Relaxed structures from a DFT study of Co on Zr's site in HfZrO4 (Cmmm)

They can include metastable forms and reference structures, such as a clean host or a free molecule. Learned potentials proposed many of the starting structures, and made any amorphous part.

A periodic cell (CoHf12O48Zr11, atomic moments summing to 4.8 μB), relaxed in r2SCAN:
72
Lattice="6.855 -6.8707 0 -6.855 -6.8707 0 0 0 -9.7154" pbc="T T T"
Hf -3.425 -10.268 -9.7
Hf -6.835 -6.872 -9.707
Hf -0.015 -6.872 -9.707
Hf -3.426 -3.477 -9.699
O -4.736 -6.873 -9.605
O -2.117 -6.873 -9.604
O -0.01 -12.418 -8.099
Zr 0.002 -10.307 -8.1
O 3.429 -8.998 -8.1
O -3.426 -8.948 -8.1
O 0.013 -8.196 -8.1
Co -3.426 -6.875 -8.101
Zr 3.429 -6.872 -8.1
O 0.013 -5.548 -8.1
O -3.426 -4.795 -8.1
O 3.429 -4.746 -8.1
Zr 0.001 -3.437 -8.1
O -0.01 -1.325 -8.099
O -4.734 -6.873 -6.597
O -2.116 -6.873 -6.595
Hf -3.426 -10.268 -6.5
O -1.342 -10.307 -6.478
O 1.345 -10.307 -6.478
Hf -6.837 -6.872 -6.492
Hf -0.016 -6.872 -6.493
O 2.075 -6.872 -6.482
O 4.782 -6.872 -6.481
Hf -3.426 -3.478 -6.501
O -1.342 -3.437 -6.478
O 1.345 -3.437 -6.478
O 0.036 -12.424 -4.869
Zr 0.002 -10.306 -4.863
O -3.426 -8.97 -4.865
O 3.427 -8.991 -4.864
O -0.032 -8.19 -4.868
Zr -3.423 -6.872 -4.903
Zr 3.428 -6.872 -4.863
O -0.032 -5.554 -4.868
O -3.426 -4.774 -4.865
O 3.427 -4.753 -4.864
Zr 0.001 -3.438 -4.863
O 0.036 -1.32 -4.868
O -1.345 -10.317 -3.242
O 1.347 -10.297 -3.241
Hf 3.429 -10.292 -3.242
Hf -6.835 -6.872 -3.241
O -4.753 -6.872 -3.243
O -2.099 -6.872 -3.241
Hf -0.017 -6.872 -3.242
O 2.073 -6.872 -3.241
O 4.786 -6.872 -3.242
Hf 3.429 -3.452 -3.242
O -1.344 -3.427 -3.242
O 1.347 -3.447 -3.241
O 0.035 -12.425 -1.616
Zr 0.001 -10.308 -1.62
O -3.427 -8.97 -1.619
O 3.431 -8.991 -1.62
O -0.032 -8.19 -1.615
Zr -3.428 -6.872 -1.581
Zr 3.43 -6.872 -1.62
O -0.032 -5.553 -1.615
O -3.427 -4.774 -1.619
O 3.431 -4.753 -1.62
Zr 0.001 -3.436 -1.62
O 0.035 -1.319 -1.616
O -1.342 -10.308 -0.005
O 1.345 -10.308 -0.006
O 2.076 -6.872 -0.002
O 4.783 -6.872 -0.001
O -1.342 -3.436 -0.005
O 1.346 -3.436 -0.005

A periodic cell (CoHf12O48Zr11, charge +2, atomic moments summing to 2.7 μB), relaxed in r2SCAN:
72
Lattice="6.855 -6.8707 0 -6.855 -6.8707 0 0 0 -9.7154" pbc="T T T"
O -1.353 -10.286 -9.713
Hf 0.001 -6.871 -9.697
O 2.078 -6.872 -9.713
O 4.78 -6.872 -9.713
O -1.352 -3.456 -9.714
O 1.356 -3.416 -9.714
Hf 0 0 -9.696
O -4.683 -6.872 -9.525
O -2.165 -6.872 -9.531
O -0.014 -12.416 -8.1
Zr 0.002 -10.307 -8.099
O 3.429 -9.049 -8.099
O -3.426 -8.779 -8.099
O 0.017 -8.197 -8.1
Co -3.426 -6.876 -8.098
Zr 3.429 -6.875 -8.1
O 0.017 -5.545 -8.1
O -3.426 -4.959 -8.099
O 3.429 -4.695 -8.099
Zr 0.001 -3.436 -8.1
O -0.013 -1.326 -8.1
O -4.686 -6.872 -6.668
O -2.17 -6.872 -6.674
Hf -3.426 -10.296 -6.455
O -1.353 -10.287 -6.486
O 1.355 -10.326 -6.486
Hf 0.005 -6.871 -6.504
O 2.078 -6.872 -6.486
O 4.78 -6.872 -6.486
Hf -3.426 -3.456 -6.458
O -1.352 -3.456 -6.485
O 1.356 -3.416 -6.487
Hf 0.002 0 -6.504
O 0.062 -12.428 -4.881
Zr 0.003 -10.305 -4.863
O -3.424 -8.96 -4.862
O 3.427 -9.002 -4.877
O -0.06 -8.185 -4.882
Zr -3.428 -6.873 -4.875
Zr 3.43 -6.875 -4.86
O -0.059 -5.558 -4.882
O -3.424 -4.785 -4.861
O 3.427 -4.744 -4.876
Zr 0.003 -3.437 -4.862
O 0.063 -1.314 -4.881
O -1.346 -10.335 -3.243
O 1.348 -10.279 -3.242
Hf -6.836 -6.871 -3.241
O -4.748 -6.872 -3.239
O -2.103 -6.872 -3.242
Hf -0.015 -6.871 -3.244
O 2.073 -6.873 -3.242
O 4.785 -6.873 -3.242
O 1.349 -3.464 -3.242
Hf -3.426 -3.433 -3.242
O -1.345 -3.408 -3.242
Hf 3.429 -3.439 -3.243
O 0.063 -12.429 -1.603
Zr 0 -10.308 -1.622
O -3.427 -8.961 -1.623
O 3.431 -9.003 -1.607
O -0.059 -8.185 -1.604
Zr -3.423 -6.873 -1.604
Zr 3.428 -6.875 -1.624
O -0.059 -5.558 -1.604
O -3.427 -4.785 -1.623
O 3.431 -4.743 -1.608
Zr 0 -3.434 -1.622
O 0.063 -1.314 -1.603
Hf -3.426 -10.296 -0.029
O 1.355 -10.326 0.001
Hf -3.426 -3.456 -0.025

A periodic cell (CoHf12O48Zr11, charge -2, atomic moments summing to 3 μB), relaxed in r2SCAN:
72
Lattice="6.855 -6.8707 0 -6.855 -6.8707 0 0 0 -9.7154" pbc="T T T"
Hf -3.432 -10.259 -9.693
Hf -6.813 -6.876 -9.71
Hf -3.431 -3.51 -9.693
O -0.017 -12.424 -8.096
Zr -0.001 -10.313 -8.099
O -3.428 -8.985 -8.102
O 3.424 -9.008 -8.099
O 0.016 -8.214 -8.101
Co -3.434 -6.897 -8.105
Zr 3.423 -6.886 -8.101
O 0.019 -5.552 -8.099
O -3.435 -4.778 -8.103
O 3.419 -4.758 -8.098
Zr -0.003 -3.445 -8.098
O -0.029 -1.343 -8.101
Hf -3.428 -10.26 -6.507
O -1.343 -10.308 -6.479
O 1.338 -10.328 -6.476
Hf -6.814 -6.886 -6.484
Hf -0.043 -6.884 -6.486
O 2.082 -6.886 -6.481
O 4.768 -6.881 -6.481
Hf -3.431 -3.512 -6.507
O -1.345 -3.462 -6.48
O 1.338 -3.43 -6.477
O -4.815 -6.895 -6.437
O -2.045 -6.886 -6.441
O -0.02 -12.423 -4.856
Zr -0.003 -10.319 -4.859
O 3.428 -9.001 -4.866
O 0.016 -8.214 -4.854
Zr -3.426 -6.886 -4.934
Zr 3.426 -6.886 -4.869
O 0.018 -5.553 -4.856
O 3.423 -4.767 -4.871
Zr -0.005 -3.448 -4.863
O -0.03 -1.343 -4.853
O -3.427 -9.004 -4.845
O -3.434 -4.765 -4.849
O -1.348 -10.32 -3.241
O 1.341 -10.321 -3.24
Hf 3.424 -10.301 -3.241
Hf -6.83 -6.883 -3.24
O -4.785 -6.89 -3.24
O -2.076 -6.881 -3.242
Hf -0.03 -6.882 -3.242
O 2.076 -6.884 -3.242
O 4.773 -6.879 -3.241
O -1.348 -3.456 -3.242
Hf 3.423 -3.47 -3.241
O 1.34 -3.443 -3.243
O -0.019 -12.422 -1.628
Zr -0.006 -10.317 -1.621
O -3.427 -9.004 -1.637
O 3.425 -9.002 -1.618
O 0.013 -8.214 -1.627
Zr -3.435 -6.885 -1.552
Zr 3.424 -6.884 -1.612
O 0.016 -5.553 -1.626
O -3.435 -4.765 -1.634
O 3.421 -4.768 -1.613
Zr -0.005 -3.443 -1.622
O -0.027 -1.343 -1.628
O -1.346 -10.31 -0.002
O 1.337 -10.329 -0.006
O -4.82 -6.9 -0.044
O -2.05 -6.883 -0.041
Hf -0.052 -6.879 0.001
O 2.079 -6.885 -0.001
O 4.766 -6.88 -0.001
O -1.345 -3.463 -0.005
O 1.337 -3.435 -0.006

A periodic cell (CoHf12O48Zr11, charge -3, atomic moments summing to 2 μB), relaxed in r2SCAN:
72
Lattice="6.855 -6.8707 0 -6.855 -6.8707 0 0 0 -9.7154" pbc="T T T"
Hf -3.419 -10.255 -9.682
Hf -3.419 -3.528 -9.683
O -0.033 -12.428 -8.105
Zr 0.007 -10.328 -8.107
O -3.419 -9.031 -8.102
O 3.436 -9.005 -8.103
O 0.049 -8.226 -8.105
Zr 3.437 -6.891 -8.112
O 0.05 -5.558 -8.105
O -3.418 -4.752 -8.103
O 3.437 -4.779 -8.105
Zr 0.007 -3.457 -8.105
O -0.032 -1.355 -8.106
Co -3.417 -6.892 -7.956
Hf -3.42 -10.255 -6.519
O -1.329 -10.313 -6.481
O 1.345 -10.34 -6.478
Hf -6.826 -6.892 -6.491
Hf -0.012 -6.892 -6.487
O 2.104 -6.891 -6.484
O 4.768 -6.892 -6.484
Hf -3.421 -3.527 -6.521
O -1.33 -3.469 -6.48
O 1.345 -3.443 -6.478
O -4.871 -6.894 -6.387
O -1.968 -6.892 -6.386
Zr -3.42 -6.891 -4.979
O -0.044 -12.426 -4.852
Zr 0.007 -10.327 -4.864
O -3.419 -9.019 -4.854
O 3.438 -9.005 -4.867
O 0.059 -8.228 -4.852
Zr 3.436 -6.889 -4.868
O 0.059 -5.554 -4.852
O -3.419 -4.765 -4.854
O 3.439 -4.776 -4.867
Zr 0.006 -3.457 -4.865
O -0.044 -1.357 -4.851
O -1.335 -10.31 -3.242
O 1.353 -10.343 -3.247
Hf -6.804 -6.891 -3.247
O -4.782 -6.891 -3.247
O -2.056 -6.892 -3.246
Hf -0.033 -6.891 -3.247
O 2.091 -6.891 -3.246
O 4.782 -6.891 -3.244
O -1.336 -3.472 -3.243
Hf 3.436 -3.474 -3.244
Hf -3.418 -3.439 -3.246
O 1.352 -3.44 -3.248
O -0.032 -12.426 -1.636
Zr 0.012 -10.327 -1.625
O -3.42 -9.019 -1.64
O 3.434 -9.008 -1.626
O 0.052 -8.227 -1.638
Zr 3.436 -6.891 -1.62
O 0.052 -5.556 -1.637
O -3.419 -4.763 -1.64
O 3.435 -4.775 -1.624
Zr 0.011 -3.457 -1.625
O -0.031 -1.357 -1.637
Zr -3.419 -6.89 -1.535
O -4.833 -6.892 -0.098
O -2.003 -6.892 -0.101
O -1.33 -10.312 -0.015
O 1.348 -10.341 -0.012
Hf -6.793 -6.891 -0.006
Hf -0.044 -6.892 -0.004
O 2.096 -6.892 -0.01
O 4.777 -6.893 -0.011
O -1.329 -3.469 -0.014
O 1.347 -3.442 -0.011

A periodic cell (CoHf24O96Zr23, charge -1, atomic moments summing to 3.9 μB), relaxed in r2SCAN:
144
Lattice="-13.71 0 0 -6.855 -6.8707 9.7154 -6.855 6.8707 9.7154" pbc="T T T"
Hf -13.685 0.001 0.003
O -11.649 -0.001 0.028
Hf -6.896 0.002 0.022
O -4.787 0.001 0.004
O -8.977 0.011 0.126
Co -10.283 0 1.619
Zr -3.427 0 1.619
O -11.588 -0.01 3.112
O -15.778 -0.001 3.235
Hf -13.67 -0.002 3.216
O -8.916 0.001 3.211
Hf -6.88 0 3.235
O -4.761 0 3.242
O -13.682 -1.324 4.845
Zr -17.127 0 4.846
Zr -10.262 0 4.758
O -13.68 1.323 4.844
Zr -6.85 -3.436 4.859
O -17.132 -2.114 4.858
O -10.292 -2.11 4.856
O -6.845 -1.327 4.861
O -6.845 1.328 4.861
O -17.132 2.115 4.859
O -10.293 2.109 4.855
Zr -6.85 3.436 4.859
O -11.62 0 6.443
O -8.933 -0.001 6.438
Hf -17.136 -3.426 6.491
O -15.054 -3.425 6.476
O -12.366 -3.446 6.478
Hf -10.284 -3.444 6.463
O -8.202 -3.436 6.471
O -5.508 -3.435 6.482
O -15.776 0.001 6.472
Hf -13.689 0 6.465
Hf -6.854 0 6.472
O -4.768 0.001 6.473
Hf -17.136 3.428 6.492
O -15.054 3.426 6.476
O -12.366 3.446 6.478
Hf -10.284 3.443 6.462
O -8.202 3.436 6.471
O -5.508 3.435 6.483
O -13.737 -5.547 8.109
O -6.865 -5.543 8.093
O -17.128 -4.76 8.097
O -10.287 -4.756 8.096
Zr -13.712 -3.433 8.097
Zr -6.859 -3.435 8.095
O -17.136 -2.111 8.101
O -10.282 -2.112 8.085
O -13.701 -1.321 8.09
O -6.858 -1.322 8.093
Zr -17.131 0.001 8.092
Zr -10.28 0 8.057
O -13.701 1.322 8.09
O -6.858 1.322 8.094
O -17.136 2.114 8.104
O -10.282 2.112 8.084
Zr -13.714 3.434 8.098
Zr -6.86 3.435 8.095
O -17.127 4.762 8.099
O -10.287 4.756 8.095
O -13.74 5.548 8.11
O -6.865 5.544 8.093
Hf -17.138 -3.478 9.741
O -19.227 -3.434 9.712
O -15.048 -3.429 9.716
O -12.363 -3.428 9.712
Hf -10.283 -3.429 9.71
O -8.204 -3.427 9.713
O -18.484 0 9.714
O -15.785 0 9.717
Hf -13.701 0 9.711
O -11.622 0 9.703
O -8.939 0 9.704
Hf -6.86 0 9.713
O -19.228 3.434 9.712
O -15.05 3.433 9.717
O -12.364 3.428 9.712
Hf -10.284 3.429 9.709
O -8.205 3.427 9.713
Hf -17.14 3.482 9.744
O -20.591 -5.543 11.333
O -13.683 -5.541 11.338
O -17.132 -4.778 11.332
O -10.282 -4.75 11.335
Zr -20.566 -3.437 11.334
Zr -13.708 -3.437 11.335
O -17.137 -2.118 11.335
O -10.282 -2.11 11.335
O -20.572 -1.321 11.335
O -13.702 -1.321 11.334
Zr -17.137 0 11.335
Zr -10.282 0 11.335
O -20.572 1.321 11.335
O -13.703 1.321 11.334
O -17.137 2.119 11.335
O -10.282 2.11 11.334
Zr -20.567 3.437 11.334
Zr -13.708 3.438 11.336
O -17.142 4.779 11.338
O -10.283 4.75 11.334
O -20.591 5.541 11.332
O -13.684 5.543 11.336
Hf -17.135 -3.482 12.926
Hf -17.137 3.479 12.928
O -21.911 -3.428 12.958
O -19.225 -3.433 12.952
O -15.047 -3.434 12.957
O -12.36 -3.426 12.957
Hf -10.28 -3.429 12.96
O -22.652 0 12.966
Hf -20.573 0 12.958
O -18.49 0 12.952
O -15.79 0 12.955
Hf -13.705 0 12.956
O -11.625 0 12.965
O -21.911 3.428 12.958
O -19.226 3.429 12.953
O -15.048 3.435 12.957
O -12.36 3.427 12.957
Hf -10.281 3.429 12.959
Zr -20.561 -3.434 14.572
O -23.993 -2.112 14.585
O -17.139 -2.114 14.566
O -20.573 -1.322 14.579
O -13.706 -1.322 14.575
Zr -23.994 0 14.612
Zr -17.144 -0.001 14.578
O -20.574 1.321 14.579
O -13.706 1.322 14.576
O -23.993 2.113 14.585
O -17.139 2.112 14.568
Zr -20.562 3.433 14.572
O -22.655 0 16.226
Hf -20.586 0 16.204
O -18.499 -0.001 16.198
O -15.797 -0.001 16.196
Hf -13.71 0 16.197
O -11.632 0.001 16.232
Zr -17.148 0 17.823
Zr -24.014 0.001 17.911
O -15.804 0 19.428

A periodic cell (CoHf24O96Zr23, charge +1, atomic moments summing to 1.8 μB), relaxed in r2SCAN:
144
Lattice="-13.71 0 0 -6.855 -6.8707 9.7154 -6.855 6.8707 9.7154" pbc="T T T"
Hf -13.68 0 0.022
Hf -6.862 0 0.028
O -4.785 0 -0.001
O -2.073 -0.001 0.001
O -11.577 -0.002 0.141
O -9.02 -0.002 0.194
Co -10.282 -0.004 1.62
Zr -3.427 -0.001 1.619
O -11.544 -0.001 3.044
O -8.987 -0.001 3.099
O -15.78 -0.001 3.239
Hf -13.703 0 3.211
Hf -6.884 -0.001 3.216
O -4.782 0 3.237
O -13.662 -1.317 4.833
O -6.887 -1.317 4.843
Zr -10.244 -0.002 4.789
O -13.661 1.317 4.833
O -6.889 1.317 4.843
Zr -6.857 -3.435 4.858
O -10.291 -2.099 4.861
O -3.429 -2.113 4.859
Zr -3.431 -0.001 4.853
O -10.29 2.096 4.86
O -3.427 2.112 4.858
Zr -6.857 3.434 4.857
O -11.613 0 6.434
O -8.939 -0.001 6.441
O -12.365 -3.454 6.484
Hf -17.136 -3.432 6.469
O -15.055 -3.417 6.471
Hf -10.284 -3.44 6.487
O -8.202 -3.446 6.481
O -5.508 -3.426 6.474
O -15.783 -0.001 6.471
Hf -13.688 0 6.465
Hf -6.857 0 6.47
O -4.771 0 6.478
Hf -17.136 3.431 6.468
O -15.054 3.417 6.471
Hf -10.284 3.439 6.485
O -8.201 3.446 6.481
O -5.508 3.423 6.474
O -12.365 3.453 6.484
O -13.758 -5.554 8.121
O -6.821 -5.554 8.112
O -17.129 -4.774 8.093
O -10.281 -4.759 8.096
Zr -13.716 -3.433 8.098
Zr -6.852 -3.436 8.097
O -17.137 -2.129 8.117
O -10.284 -2.111 8.089
O -13.704 -1.322 8.089
O -6.854 -1.323 8.092
Zr -17.13 -0.003 8.097
Zr -10.287 0 8.073
O -13.704 1.322 8.089
O -6.855 1.323 8.092
O -17.135 2.127 8.116
O -10.282 2.111 8.089
Zr -13.716 3.433 8.098
Zr -6.852 3.436 8.096
O -17.129 4.772 8.093
O -10.282 4.757 8.096
O -13.758 5.553 8.121
O -6.821 5.553 8.111
O -19.213 -3.455 9.724
Hf -17.137 -3.475 9.708
O -15.06 -3.446 9.725
O -12.364 -3.43 9.709
Hf -10.282 -3.431 9.715
O -8.2 -3.429 9.71
O -18.478 0 9.719
O -15.792 -0.001 9.722
Hf -13.7 0 9.712
O -11.626 0 9.706
O -8.938 -0.001 9.705
Hf -6.863 -0.001 9.712
O -15.061 3.447 9.726
O -12.364 3.429 9.709
Hf -10.282 3.43 9.715
O -8.2 3.429 9.71
O -19.213 3.455 9.725
Hf -17.137 3.467 9.704
O -20.59 -5.542 11.337
O -13.685 -5.542 11.332
O -17.137 -4.941 11.334
O -10.282 -4.755 11.335
Zr -20.573 -3.43 11.334
Zr -13.701 -3.43 11.334
O -17.137 -2.169 11.335
O -10.283 -2.113 11.335
O -20.57 -1.322 11.335
O -13.704 -1.322 11.334
Zr -17.137 -0.002 11.335
Zr -10.282 0 11.335
O -20.571 1.321 11.335
O -13.705 1.321 11.335
O -10.282 2.112 11.335
O -17.137 2.169 11.335
Zr -20.574 3.43 11.335
Zr -13.701 3.43 11.335
O -10.283 4.754 11.335
O -17.137 4.947 11.335
O -20.59 5.542 11.337
O -13.684 5.542 11.332
O -15.061 -3.454 12.945
O -19.214 -3.446 12.944
O -18.483 0 12.948
O -19.214 3.446 12.944
O -15.061 3.456 12.945
Hf -17.137 -3.475 12.961
O -21.91 -3.43 12.96
O -12.364 -3.43 12.96
Hf -10.282 -3.431 12.954
O -22.648 -0.001 12.963
Hf -20.574 0 12.957
O -15.796 -0.001 12.951
Hf -13.702 0 12.957
O -11.626 0 12.964
O -21.91 3.43 12.96
O -12.364 3.428 12.96
Hf -10.282 3.43 12.955
Hf -17.137 3.467 12.966
Zr -20.558 -3.433 14.571
O -23.992 -2.111 14.58
O -17.139 -2.129 14.553
O -20.571 -1.323 14.58
O -13.709 -1.324 14.578
Zr -23.988 0 14.597
Zr -17.145 -0.003 14.573
O -20.571 1.322 14.581
O -13.711 1.323 14.578
O -23.991 2.111 14.581
O -17.138 2.127 14.554
Zr -20.559 3.433 14.572
O -22.661 -0.001 16.235
Hf -20.587 0 16.204
O -18.492 0 16.199
O -15.793 -0.001 16.192
Hf -13.707 0 16.2
O -11.625 -0.001 16.229
Zr -17.133 -0.001 17.817
Zr -24.03 -0.001 17.882

A periodic cell (CoHf24O96Zr23, charge +3, atomic moments summing to 3.6 μB), relaxed in r2SCAN:
144
Lattice="-13.71 0 0 -6.855 -6.8707 9.7154 -6.855 6.8707 9.7154" pbc="T T T"
Hf -13.721 -0.002 0.027
Hf -6.845 0.001 0.025
O -4.783 0 0.001
O -2.071 0 0.001
O -11.538 0.001 0.212
O -9.025 -0.002 0.208
Co -10.282 0 1.62
Zr -3.427 0 1.619
O -11.539 0.002 3.03
O -9.026 0 3.027
O -15.782 0 3.237
Hf -13.72 0 3.214
Hf -6.843 0.002 3.211
O -4.784 0 3.238
O -13.655 -1.315 4.831
O -6.908 -1.316 4.831
Zr -10.287 0 4.83
O -13.657 1.316 4.831
O -6.91 1.315 4.831
O -10.282 -2.092 4.851
O -3.429 -2.113 4.86
Zr -17.135 0.001 4.862
O -10.28 2.091 4.851
O -3.428 2.113 4.859
O -11.616 0.001 6.434
O -8.949 -0.002 6.433
Hf -17.136 -3.437 6.46
O -15.058 -3.422 6.471
O -12.362 -3.448 6.483
Hf -10.284 -3.433 6.495
O -8.202 -3.447 6.483
O -5.507 -3.423 6.471
O -15.788 -0.001 6.472
Hf -13.703 0.001 6.467
Hf -6.864 0.002 6.466
O -4.779 0 6.472
Hf -17.137 3.437 6.46
O -15.057 3.422 6.471
O -12.363 3.449 6.484
Hf -10.283 3.433 6.494
O -5.508 3.42 6.47
O -8.202 3.45 6.484
O -13.764 -5.556 8.122
O -6.802 -5.555 8.123
O -17.137 -4.78 8.103
O -10.281 -4.758 8.095
Zr -13.715 -3.433 8.097
Zr -6.85 -3.434 8.098
O -17.139 -2.128 8.111
O -10.282 -2.109 8.094
O -13.706 -1.321 8.088
O -6.858 -1.323 8.088
Zr -17.137 -0.001 8.098
Zr -10.283 0.001 8.084
O -13.707 1.321 8.089
O -6.859 1.321 8.088
O -17.137 2.127 8.11
O -10.282 2.109 8.092
Zr -13.715 3.433 8.096
Zr -6.849 3.433 8.097
O -17.139 4.779 8.103
O -10.282 4.758 8.095
O -13.763 5.556 8.123
O -6.799 5.556 8.123
O -19.209 -3.452 9.728
O -15.065 -3.451 9.727
Hf -17.136 -3.443 9.688
O -12.364 -3.431 9.708
Hf -10.284 -3.434 9.72
O -8.201 -3.432 9.709
O -18.479 0 9.718
O -15.796 -0.001 9.719
Hf -13.705 0 9.711
O -11.625 0 9.706
O -8.939 0 9.705
Hf -6.859 0.002 9.714
Hf -17.138 3.44 9.685
O -12.364 3.431 9.709
Hf -10.282 3.434 9.719
O -8.2 3.432 9.708
O -19.209 3.452 9.729
O -15.066 3.453 9.729
O -20.587 -5.542 11.334
O -13.688 -5.542 11.335
O -17.136 -4.962 11.333
O -10.283 -4.76 11.335
Zr -20.574 -3.425 11.338
Zr -13.7 -3.426 11.335
O -17.138 -2.17 11.335
O -10.282 -2.11 11.335
O -20.569 -1.32 11.334
O -13.706 -1.32 11.334
Zr -17.137 -0.001 11.335
Zr -10.283 0 11.335
O -20.569 1.32 11.335
O -13.706 1.32 11.335
O -10.283 2.11 11.335
O -17.137 2.17 11.334
Zr -20.575 3.426 11.334
Zr -13.7 3.426 11.332
O -10.282 4.76 11.335
O -17.138 4.965 11.337
O -20.587 5.543 11.335
O -13.688 5.542 11.335
O -19.209 -3.452 12.941
O -15.065 -3.451 12.941
Hf -10.281 3.434 12.95
O -19.209 3.452 12.942
O -15.066 3.452 12.942
O -21.911 -3.431 12.961
Hf -17.137 -3.443 12.983
O -12.364 -3.432 12.961
Hf -10.283 -3.433 12.951
O -22.65 0.001 12.964
Hf -20.57 0.001 12.959
O -18.479 0.001 12.951
O -15.795 0 12.951
Hf -13.705 -0.002 12.956
O -11.626 0 12.965
O -21.911 3.432 12.961
Hf -17.139 3.44 12.984
O -12.363 3.432 12.96
Zr -20.559 -3.432 14.574
Zr -13.715 -3.432 14.573
O -23.993 -2.109 14.577
O -17.138 -2.128 14.559
O -20.568 -1.321 14.58
O -13.705 -1.321 14.581
Zr -23.992 -0.001 14.586
Zr -17.138 -0.002 14.572
O -20.569 1.322 14.582
O -13.706 1.323 14.581
O -23.992 2.109 14.576
O -17.136 2.127 14.559
Zr -20.56 3.433 14.572
Zr -13.714 3.434 14.572
O -22.659 -0.001 16.235
Hf -20.572 -0.001 16.203
O -18.487 0.001 16.197
O -15.786 0 16.198
Hf -13.7 -0.002 16.203
O -11.615 0.002 16.237
Zr -23.987 -0.001 17.841
Zr -17.139 -0.001 17.807

A periodic cell (CoHf24O96Zr23, charge -2, atomic moments summing to 3 μB), relaxed in r2SCAN:
144
Lattice="-13.71 0 0 -6.855 -6.8707 9.7154 -6.855 6.8707 9.7154" pbc="T T T"
Hf -13.668 0 0.009
Hf -6.897 0 0.009
O -4.771 0 -0.001
O -2.084 0 -0.001
Co -10.282 0 1.62
Zr -3.427 0 1.619
O -15.794 0 3.24
Hf -13.668 0 3.229
Hf -6.897 0 3.229
O -4.77 0 3.24
O -11.669 0 3.263
O -8.895 0 3.264
Zr -10.282 0 4.735
Zr -3.427 0 4.842
Zr -13.711 -3.433 4.856
Zr -6.854 -3.434 4.856
O -10.283 -2.117 4.86
O -3.428 -2.118 4.858
O -13.729 -1.329 4.861
O -6.835 -1.329 4.861
O -13.73 1.329 4.861
O -6.836 1.329 4.861
O -10.282 2.117 4.86
O -3.427 2.117 4.858
Zr -13.712 3.433 4.856
Zr -6.854 3.433 4.856
Hf -17.137 -3.428 6.497
O -15.054 -3.438 6.48
O -12.365 -3.433 6.474
Hf -10.282 -3.443 6.457
O -8.2 -3.433 6.473
O -5.51 -3.438 6.48
O -15.791 0 6.481
Hf -13.7 0 6.47
O -11.634 0 6.462
O -8.931 0 6.462
Hf -6.865 0 6.47
O -4.774 0 6.48
Hf -17.137 3.428 6.497
O -15.055 3.438 6.48
O -12.365 3.433 6.474
Hf -10.282 3.443 6.457
O -8.2 3.433 6.474
O -5.51 3.438 6.48
Zr -10.282 0 8.044
O -13.69 -5.542 8.093
O -6.875 -5.542 8.093
O -17.137 -4.754 8.094
O -10.282 -4.753 8.096
Zr -13.708 -3.437 8.098
Zr -6.856 -3.437 8.098
O -17.138 -2.113 8.102
O -10.283 -2.116 8.091
O -13.707 -1.323 8.096
O -6.857 -1.323 8.096
Zr -17.138 0 8.096
O -13.708 1.323 8.097
O -6.857 1.323 8.097
O -17.137 2.113 8.102
O -10.282 2.116 8.091
Zr -13.708 3.437 8.098
Zr -6.856 3.437 8.098
O -17.138 4.754 8.094
O -10.283 4.753 8.096
O -13.69 5.542 8.093
O -6.874 5.542 8.093
Hf -17.137 -3.49 9.747
O -19.225 -3.436 9.714
O -15.049 -3.435 9.714
O -12.361 -3.426 9.716
Hf -10.283 -3.433 9.712
O -8.204 -3.426 9.716
O -18.49 0 9.72
O -15.785 0 9.72
Hf -13.703 0 9.714
O -11.624 0 9.707
O -8.941 0 9.707
Hf -6.862 0 9.714
O -19.225 3.435 9.714
O -15.049 3.436 9.714
O -12.361 3.426 9.716
Hf -10.283 3.433 9.712
O -8.204 3.426 9.716
Hf -17.137 3.49 9.747
O -20.592 -5.54 11.335
O -13.683 -5.54 11.335
O -17.137 -4.752 11.334
O -10.282 -4.751 11.334
Zr -20.562 -3.44 11.334
Zr -13.713 -3.44 11.335
O -17.138 -2.115 11.335
O -10.283 -2.11 11.335
O -20.572 -1.323 11.335
O -13.702 -1.323 11.335
Zr -17.137 0 11.335
Zr -10.283 0 11.335
O -20.573 1.323 11.335
O -13.703 1.323 11.335
O -17.137 2.115 11.335
O -10.282 2.11 11.335
Zr -20.562 3.44 11.335
Zr -13.713 3.44 11.335
O -17.137 4.751 11.335
O -10.283 4.751 11.335
O -20.592 5.54 11.335
O -13.682 5.54 11.335
Hf -17.137 -3.491 12.922
O -18.49 0 12.949
O -15.785 0 12.949
Hf -17.138 3.491 12.922
O -21.914 -3.426 12.953
O -19.225 -3.436 12.955
O -15.05 -3.435 12.955
O -12.361 -3.426 12.953
Hf -10.283 -3.433 12.957
O -22.651 0 12.962
Hf -20.572 0 12.955
Hf -13.703 0 12.955
O -11.624 0 12.962
O -21.914 3.426 12.953
O -19.225 3.435 12.955
O -15.05 3.436 12.955
O -12.361 3.426 12.953
Hf -10.283 3.433 12.958
O -23.993 -2.116 14.579
O -17.138 -2.113 14.568
O -20.567 -1.323 14.573
O -13.707 -1.323 14.573
Zr -23.992 0 14.626
Zr -17.137 0 14.574
O -20.568 1.323 14.573
O -13.707 1.323 14.573
O -23.992 2.116 14.579
O -17.137 2.113 14.568
O -22.64 0 16.207
Hf -20.575 0 16.199
O -18.484 0 16.189
O -15.792 0 16.189
Hf -13.7 0 16.199
O -11.634 0 16.207
Zr -17.138 0 17.828
Zr -23.992 0 17.935
O -25.38 0 19.405
O -22.605 0 19.406
